Relaxed structures: NiPt

In NiPt at 9 GPa, every Pt atom was replaced by Co, Pd or In. Each began in the structure of NiPt, and the atoms and the lattice relaxed at 9 GPa within its symmetry.

NiPt (Pmma), at 9 GPa, spin-polarized, relaxed in PBEsol (VASP):
{"group": "Pmma", "cell": {"a": 4.257, "b": 2.652, "c": 4.402}, "sites": [["Ni", "2e", 0.25, 0, 0.8195], ["Pt", "2f", 0.25, 0.5, 0.3108]]}

NiCo (Pmma), at 9 GPa, spin-polarized, relaxed in PBEsol (VASP):
{"group": "Pmma", "cell": {"a": 3.93, "b": 2.407, "c": 4.236}, "sites": [["Co", "2f", 0.25, 0.5, 0.339], ["Ni", "2e", 0.25, 0, 0.8381]]}

NiPd (Pmma), at 9 GPa, spin-polarized, relaxed in PBEsol (VASP):
{"group": "Pmma", "cell": {"a": 4.207, "b": 2.643, "c": 4.366}, "sites": [["Ni", "2e", 0.25, 0, 0.8213], ["Pd", "2f", 0.25, 0.5, 0.3108]]}

NiIn (Cmmm), at 9 GPa, relaxed in PBEsol (VASP):
{"group": "Cmmm", "cell": {"a": 4.301, "b": 4.311, "c": 3.04}, "sites": [["In", "2d", 0, 0, 0.5], ["Ni", "2b", 0, 0.5, 0]]}
